Monoclinic Sr8Te3SeH8 from first principles

This crystal was derived from Sr2TeH2 (I4/mmm) by replacing 25% of the Te by Se in an ordered pattern.

VASP relaxed the cell in HSE06, with PBE PAW potentials (H, Se, Sr_sv, Te_GW), a 520 eV cutoff, Gaussian smearing of 0.02 eV, 25% exact exchange screened at 0.2 1/Å, and energies, forces and stresses corrected to twice the k-points along each axis by r2SCAN's change. A copy was also relaxed with r2SCAN (VASP).

Computing times, on virtual CPUs of a shared Intel Xeon server
Method | k-points | One run
HSE06 (VASP) | 2×2×2 | not given
r2SCAN (VASP) | 3×3×3 | not given
SCAN (GPAW) | 3×3×3 | 4.4 min on 6 CPUs
DD-RSH-CAM (VASP) | 2×2×2 | not given
One run is the wall time to compute the 20-atom cell from scratch, at fixed geometry with those k-points, plus any analysis of its bands, orbitals and charges, which differs between methods. One run of DD-RSH-CAM (VASP) leaves out the run for its permittivity. Semilocal runs correct the energies, forces and stresses of HSE06 (VASP) for a coarse k-mesh, and a single run's time leaves them out.

Spin-orbit coupling is left out of the properties listed below, though the crystal holds Te. The HSE06 k-mesh is coarse, which can put its gap about 0.05 eV off.

The crystal is monoclinic (C2/m). Its primitive cell in fractional coordinates:
a, b, c = 7.127, 8.232, 8.232 Å; α, β, γ = 90°, 106.71°, 106.71°
H 0.5 0.1234 0.8766
H 0.5043 0.1246 0.3744
H 0.4957 0.6256 0.8754
H 0.5 0.6264 0.3736
H 0.5043 0.3744 0.1246
H 0.5 0.3736 0.6264
H 0.5 0.8766 0.1234
H 0.4957 0.8754 0.6256
Sr 0.2882 0.3189 0.8256
Sr 0.2939 0.3206 0.3206
Sr 0.2821 0.8243 0.8243
Sr 0.2882 0.8256 0.3189
Sr 0.7179 0.1757 0.1757
Sr 0.7118 0.1744 0.6811
Sr 0.7118 0.6811 0.1744
Sr 0.7061 0.6794 0.6794
Se 0 0 0
Te 0 0 0.5
Te 0 0.5 0
Te 0 0.5 0.5

Property | HSE06 | r2SCAN
Band gap (eV) | 2.45 | 2.11
Formation energy (eV/atom) | −1.147 | −1.224
Volume per atom (Å³) | 22.06 | 22.15

In HSE06 the valence edge is mainly Te p; the conduction edge is mainly Sr d.

At 0 K, the machine-learned potential PET-OMat-S finds no imaginary vibration at the zone centre. Its HSE06 energy of mixing from Sr2TeH2 and Sr2SeH2 in the I4/mmm structure is +6 meV/atom.